Ag8Sn3 (C2/m)

The starting structure is a calculated one from the Alexandria database (agm005536452).

How was it computed?
The geometry is from PBEsol (our DFT code, 420 eV cutoff) under symmetry constraints. Values from the hybrid HSE06 (our DFT code), the machine-learned potential SevenNet-0 and r2SCAN (our DFT code) follow a separate relaxation.

Computing times, on virtual CPUs of a shared AMD EPYC server
Method | k-points | One run
PBEsol (our DFT code) | 8×8×3 | 85 s on 1 CPU
MS0 (VASP) | 8×8×3 | not given
r2SCAN (our DFT code) | 8×8×3 | 64 s on 1 CPU
HSE06 (our DFT code) | 8×8×3 | 81 s on 8 CPUs
SevenNet-0 | n/a | under 1 s on 1 CPU
One run is the wall time to compute the 11-atom cell from scratch, at fixed geometry with those k-points, plus any analysis of its bands, orbitals and charges, which differs between methods.

HSE06 tends to make a metal's bands too wide and its moments too large, so a GGA is often nearer to measurement. The density of states is a broadened average over interpolated bands, and can be 20% or more from the value at the Fermi level itself.

Where are the atoms?
data_Ag8Sn3
_symmetry_space_group_name_H-M 'C2/m'
_symmetry_Int_Tables_number 12
_cell_length_a 9.29
_cell_length_b 4.16
_cell_length_c 10.817
_cell_angle_alpha 90
_cell_angle_beta 103.72
_cell_angle_gamma 90
loop_
_atom_site_label
_atom_site_fract_x
_atom_site_fract_y
_atom_site_fract_z
Ag1 0.1758 0 0.2709
Ag2 0.7251 0 0.09
Ag3 0.364 0 0.5465
Ag4 0.452 0 0.1802
Sn1 0 0 0
Sn2 0.1006 0 0.6439

What does the calculation predict?
Formation energy (eV/atom): PBEsol gives −0.022, HSE06 gives 0.005, SevenNet-0 gives −0.026, r2SCAN gives 0.053
Volume per atom (Å³): PBEsol gives 18.46, HSE06 gives 19.40, SevenNet-0 gives 19.80, r2SCAN gives 19.14
Bulk modulus (GPa): PBEsol gives 96, SevenNet-0 gives 68, r2SCAN gives 85
Density of states within 0.4 eV of E_F (states/eV per atom): PBEsol gives 0.31, HSE06 gives 0.27, r2SCAN gives 0.29
Shear modulus (GPa): PBEsol gives 22, SevenNet-0 gives 9, r2SCAN gives 17
Debye temperature from elasticity (K): PBEsol gives 188, SevenNet-0 gives 125, r2SCAN gives 167
Highest phonon at Γ (cm⁻¹): PBEsol gives 146, SevenNet-0 gives 112, r2SCAN gives 135

It has no band gap in PBEsol. It has none in HSE06 either.

What is known of its stability?
At 0 K, PBEsol finds no imaginary vibration at the zone centre.